Relaxed structures: La5InTe4

In La5InTe4, one Te atom in 16 was replaced by P, S or Se. All runs used one cell of 40 atoms, in which the atoms and the lattice relaxed.

La5InTe4 (I4/m), relaxed in r2SCAN:
{"group": "I4/m", "cell": {"a": 10.329, "c": 6.513}, "sites": [["In", "2b", 0, 0, 0.5], ["La", "2a", 0, 0, 0], ["La", "8h", 0.0986, 0.2951, 0.5], ["Te", "8h", 0.0985, 0.3015, 0]]}

La5InTe4 (I4/m), relaxed in PBEsol:
{"group": "I4/m", "cell": {"a": 10.147, "c": 6.399}, "sites": [["In", "2b", 0, 0, 0.5], ["La", "2a", 0, 0, 0], ["La", "8h", 0.0996, 0.2993, 0.5], ["Te", "8h", 0.0994, 0.3005, 0]]}

P substituting for Te in La5InTe4 (I4/m), 1 in 16, relaxed in r2SCAN:
40
Lattice="-0.0054 -10.2832 -6.4918 -10.2991 -0.0054 6.4918 0.0054 10.2832 -6.4918" pbc="T T T"
La -1.025 -3.033 -9.738
In -0.005 -0.004 -9.742
La -3.051 1.012 -9.534
La -2.09 -6.166 -6.492
In -5.116 -5.081 -6.492
Te -1.008 -3.104 -6.492
La -4.055 -1.897 -6.492
Te -7.198 -1.015 -6.492
La -0.176 0.058 -6.492
P -3.107 1.012 -6.492
La -5.963 2.015 -6.492
La -2.16 3.907 -6.492
In -5.144 5.139 -6.492
Te -1.047 7.108 -6.492
La -3.051 1.012 -3.449
La -9.287 3.026 -3.251
Te -6.168 -8.239 -3.249
Te -2.047 -6.157 -3.249
La -5.145 -5.139 -3.243
Te -8.257 -4.135 -3.246
La -1.025 -3.033 -3.245
Te -4.144 -2.037 -3.243
La -7.266 -1.012 -3.246
In -0.005 -0.004 -3.241
Te -6.162 2.044 -3.242
Te -2.042 4.126 -3.243
La -5.14 5.145 -3.248
Te -8.251 6.148 -3.246
Te -4.138 8.246 -3.249
Te -9.23 -7.228 0
La -8.188 -4.137 0
La -4.153 -2.103 0
Te -7.245 -0.978 0
La -0.026 -0.023 0
Te -3.112 1.015 0
La -6.143 2.143 0
Te -9.275 3.097 0
La -8.187 6.161 0
La -7.266 -1.012 3.246
La -9.287 3.026 3.251

P substituting for Te in La5InTe4 (I4/m), 1 in 16, relaxed in PBEsol:
40
Lattice="0.0005 -10.109 -6.3793 -10.1133 0.0006 6.3793 -0.0005 10.109 -6.3793" pbc="T T T"
La -1.012 -3.026 -9.57
In -0.002 -0.005 -9.573
La -3.031 1.005 -9.384
La -1.993 -6.073 -6.379
In -5.014 -4.982 -6.379
Te -1.001 -3.038 -6.379
La -3.976 -1.83 -6.379
Te -7.075 -1.005 -6.379
La -0.171 0.058 -6.379
P -3.047 1.004 -6.379
La -5.878 1.955 -6.379
La -2.089 3.841 -6.379
Te -1.053 6.988 -6.379
La -0.022 10.078 -6.379
La -3.031 1.005 -3.375
Te -6.059 -8.087 -3.192
Te -2.017 -6.064 -3.192
La -5.05 -5.049 -3.187
Te -8.095 -4.049 -3.19
La -1.012 -3.026 -3.189
Te -4.055 -2.011 -3.188
La -7.089 -1 -3.191
In -0.002 -0.005 -3.185
Te -6.06 2.022 -3.187
La -9.11 3.023 -3.195
Te -2.017 4.045 -3.187
La -5.051 5.06 -3.192
Te -8.096 6.06 -3.189
Te -4.055 8.098 -3.191
Te -9.038 -7.115 0
In -5.058 -5.051 0
La -8.083 -4.049 0
La -4.078 -2.017 0
Te -7.136 -0.96 0
Te -3.044 1.009 0
La -6.045 2.07 0
Te -9.103 3.04 0
La -8.091 6.068 0
La -7.089 -1 3.191
La -9.11 3.023 3.195

S substituting for Te in La5InTe4 (I4/m), 1 in 16, relaxed in r2SCAN:
40
Lattice="-0.0048 -10.2755 -6.4836 -10.2849 -0.0048 6.4836 0.0048 10.2755 -6.4836" pbc="T T T"
La -1.029 -3.034 -9.723
In -0.017 -0.002 -9.722
La -3.045 1.014 -9.55
La -2.081 -6.16 -6.484
In -5.106 -5.074 -6.484
Te -1.008 -3.096 -6.484
La -4.059 -1.93 -6.484
Te -7.184 -1.014 -6.484
La -0.156 0.052 -6.484
S -3.096 1.022 -6.484
La -5.977 2.027 -6.484
La -2.148 3.939 -6.484
In -5.13 5.122 -6.484
Te -1.048 7.105 -6.484
La -3.045 1.014 -3.418
Te -6.155 -8.235 -3.242
Te -2.043 -6.159 -3.242
La -5.136 -5.136 -3.241
Te -8.246 -4.13 -3.241
La -1.029 -3.034 -3.244
Te -4.139 -2.03 -3.242
La -7.259 -1.01 -3.241
In -0.017 -0.002 -3.246
Te -6.15 2.041 -3.242
La -9.272 3.023 -3.245
Te -2.039 4.117 -3.242
La -5.131 5.14 -3.243
Te -8.241 6.145 -3.242
Te -4.134 8.246 -3.242
Te -9.208 -7.225 0
La -8.176 -4.134 0
La -4.153 -2.102 0
Te -7.241 -0.978 0
La -0.023 -0.024 0
Te -3.104 1.013 0
La -6.133 2.143 0
Te -9.265 3.093 0
La -8.174 6.154 0
La -7.259 -1.01 3.241
La -9.272 3.023 3.245

S substituting for Te in La5InTe4 (I4/m), 1 in 16, relaxed in PBEsol:
40
Lattice="-0.0035 -10.0977 -6.3722 -10.1053 -0.0035 6.3722 0.0035 10.0977 -6.3722" pbc="T T T"
La -1.017 -3.024 -9.557
In -0.013 -0.004 -9.556
La -3.028 1.004 -9.384
La -1.988 -6.064 -6.372
In -5.008 -4.974 -6.372
Te -1.001 -3.029 -6.372
La -3.975 -1.838 -6.372
Te -7.069 -1.007 -6.372
La -0.159 0.057 -6.372
S -3.033 1.01 -6.372
La -5.876 1.953 -6.372
La -2.079 3.853 -6.372
In -5.046 5.038 -6.372
Te -1.052 6.977 -6.372
La -0.021 10.063 -6.372
La -3.028 1.004 -3.36
Te -6.056 -8.08 -3.186
Te -2.018 -6.062 -3.187
La -5.046 -5.046 -3.185
Te -8.09 -4.047 -3.186
La -1.017 -3.024 -3.187
Te -4.055 -2.006 -3.187
La -7.088 -0.999 -3.187
In -0.013 -0.004 -3.188
Te -6.053 2.018 -3.186
La -9.1 3.014 -3.19
Te -2.014 4.036 -3.185
La -5.043 5.052 -3.187
Te -8.087 6.051 -3.186
Te -4.051 8.091 -3.186
Te -9.025 -7.119 0
La -8.077 -4.052 0
La -4.082 -2.02 0
Te -7.138 -0.962 0
Te -3.041 1.007 0
La -6.04 2.067 0
Te -9.096 3.032 0
La -8.079 6.056 0
La -7.088 -0.999 3.187
La -9.1 3.014 3.19

Se substituting for Te in La5InTe4 (I4/m), 1 in 16, relaxed in r2SCAN:
40
Lattice="-0.0044 -10.296 -6.4943 -10.3033 -0.0044 6.4943 0.0044 10.296 -6.4943" pbc="T T T"
La -1.024 -3.041 -9.74
In -0.01 -0.002 -9.738
La -3.045 1.014 -9.641
La -2.094 -6.169 -6.494
In -5.129 -5.107 -6.494
Te -1.013 -3.103 -6.494
La -4.095 -2.008 -6.494
Te -7.196 -1.015 -6.494
La -0.097 0.032 -6.494
Se -3.104 1.02 -6.494
La -6.058 2.065 -6.494
La -2.137 4.024 -6.494
In -5.143 5.139 -6.494
Te -1.037 7.145 -6.494
La -0.01 10.279 -6.494
In -0.01 -0.002 -3.25
La -3.045 1.014 -3.347
Te -6.166 -8.253 -3.247
Te -2.047 -6.169 -3.247
La -5.149 -5.147 -3.247
Te -8.26 -4.138 -3.247
La -1.024 -3.041 -3.248
Te -4.142 -2.038 -3.248
La -7.268 -1.015 -3.246
Te -6.162 2.043 -3.248
La -9.287 3.031 -3.249
Te -2.043 4.127 -3.247
La -5.144 5.149 -3.247
Te -8.255 6.158 -3.247
Te -4.138 8.258 -3.247
Te -9.247 -7.225 0
La -8.192 -4.141 0
La -4.155 -2.107 0
Te -7.237 -0.993 0
Te -3.108 1.014 0
La -6.154 2.132 0
Te -9.285 3.1 0
La -8.189 6.164 0
La -7.268 -1.015 3.246
La -9.287 3.031 3.249

Se substituting for Te in La5InTe4 (I4/m), 1 in 16, relaxed in PBEsol:
40
Lattice="-0.0021 -10.1163 -6.3808 -10.1205 -0.0021 6.3808 0.0021 10.1163 -6.3808" pbc="T T T"
La -1.014 -3.029 -9.571
In -0.008 -0.003 -9.57
La -3.03 1.006 -9.472
La -2.006 -6.071 -6.381
In -5.031 -5.009 -6.381
Te -1.003 -3.037 -6.381
La -4.009 -1.917 -6.381
Te -7.079 -1.007 -6.381
La -0.099 0.035 -6.381
Se -3.04 1.01 -6.381
La -5.957 1.987 -6.381
La -2.063 3.937 -6.381
In -5.056 5.052 -6.381
Te -1.037 7.023 -6.381
La -0.013 10.093 -6.381
La -3.03 1.006 -3.29
Te -6.065 -8.096 -3.19
Te -2.02 -6.07 -3.191
La -5.056 -5.056 -3.19
Te -8.102 -4.054 -3.191
La -1.014 -3.029 -3.191
Te -4.058 -2.014 -3.19
La -7.096 -1.004 -3.191
In -0.008 -0.003 -3.192
Te -6.063 2.02 -3.19
La -9.113 3.022 -3.193
Te -2.018 4.046 -3.19
La -5.054 5.06 -3.191
Te -8.1 6.063 -3.19
Te -4.056 8.103 -3.19
Te -9.066 -7.112 0
La -8.088 -4.056 0
La -4.077 -2.026 0
Te -7.125 -0.979 0
Te -3.044 1.008 0
La -6.056 2.057 0
Te -9.112 3.039 0
La -8.09 6.067 0
La -7.096 -1.004 3.191
La -9.113 3.022 3.193
